Relaxed structures: BaSrSn2Se4

In BaSrSn2Se4, one Sn atom in 8 (site 1 of 2) was replaced by Ge, Ag or Bi. All runs used one cell of 32 atoms, in which the atoms and the lattice relaxed.

Ge substituting for Sn (site 1 of 2) in BaSrSn2Se4 (P2/m), 1 in 8, relaxed in PBEsol:
32
Lattice="-5.0992 0 -7.138 7.6198 8.7698 0.0161 7.6198 -8.7698 0.0161" pbc="T T T"
Sr -1.28 2.192 -7.074
Sr 6.403 2.192 -7.032
Se 7.56 -4.284 -5.293
Se 3.783 -2.176 -5.265
Se -0.061 -0.1 -5.31
Se 7.533 -0.101 -5.263
Se 3.863 2.192 -5.269
Se 7.532 4.486 -5.263
Se 3.783 6.561 -5.265
Se 3.768 -6.577 -5.156
Sn 1.162 -2.203 -3.742
Sn 8.782 -2.182 -3.727
Sn 5.105 -4.336 -3.549
Sn 5.069 0.049 -3.539
Sn 5.07 4.335 -3.54
Sn 5.106 8.722 -3.549
Sn 1.386 2.192 -3.434
Ge 9.37 2.193 -3.379
Se 6.311 -6.578 -1.897
Se 2.632 -4.562 -1.889
Se 6.219 -2.196 -1.871
Se 10.252 0.177 -1.872
Se 6.215 2.192 -1.854
Se 6.22 6.581 -1.872
Se 2.578 0.096 -1.813
Se 2.578 4.288 -1.813
Ba 7.611 0.019 -0.052
Ba 7.611 4.365 -0.053
Ba 7.583 -4.381 0.01
Sr 3.751 -2.204 -0.027
Sr 11.371 -2.182 -0.012
Ba 15.203 -0.004 0.026

Ag substituting for Sn (site 1 of 2) in BaSrSn2Se4 (P2/m), 1 in 8, spin-polarized, relaxed in PBEsol:
32
Lattice="-5.0483 0 -7.0843 7.5743 8.7917 -0.0059 7.5743 -8.7917 -0.0059" pbc="T T T"
Ba 2.495 -4.374 -7.033
Sr -1.238 -2.163 -7.008
Sr 6.336 -2.223 -7.014
Ba 10.069 -0.012 -7.039
Sr -1.326 2.203 -7.028
Se 7.553 -4.453 -5.22
Se 3.841 -2.163 -5.175
Se 7.456 0.01 -5.183
Se -0.021 0.067 -5.214
Se 3.855 2.203 -5.174
Se 7.456 4.396 -5.183
Se 3.841 6.569 -5.175
Se 3.783 -6.589 -5.113
Ag 8.772 2.203 -4.604
Sn 1.168 2.203 -3.581
Sn 4.984 -4.367 -3.476
Sn 12.558 -0.019 -3.482
Sn 5.045 0.054 -3.488
Sn 5.045 4.351 -3.488
Sn 1.35 -2.206 -3.441
Sn 8.924 -2.18 -3.447
Se 6.218 -6.589 -1.853
Se 6.245 -2.173 -1.859
Se 6.094 2.203 -1.866
Se 6.245 6.578 -1.859
Se 2.658 -4.274 -1.787
Se 10.232 -0.112 -1.793
Se 2.566 -0.03 -1.793
Se 2.566 4.436 -1.793
Ba 7.587 0.047 -0.052
Ba 7.587 4.358 -0.052
Sr 11.333 2.203 -0.017

Bi substituting for Sn (site 1 of 2) in BaSrSn2Se4 (P2/m), 1 in 8, relaxed in PBEsol:
{"group": "C2/m", "cell": {"a": 15.027, "b": 17.548, "c": 8.734, "beta": 124.01}, "sites": [["Ba", "8j", 0.2456, 0.3759, 0.0001], ["Bi", "2b", 0, 0.5, 0], ["Se", "4i", 0.2454, 0, 0.7253], ["Se", "4i", 0.2485, 0, 0.2603], ["Se", "8j", 0.0028, 0.1259, 0.2477], ["Se", "8j", 0.0126, 0.3778, 0.2547], ["Se", "8j", 0.2497, 0.2485, 0.261], ["Sn", "2a", 0, 0, 0], ["Sn", "4g", 0, 0.2446, 0], ["Sn", "8j", 0.247, 0.1252, 0.4948], ["Sr", "2c", 0, 0, 0.5], ["Sr", "2d", 0, 0.5, 0.5], ["Sr", "4h", 0, 0.2509, 0.5]]}
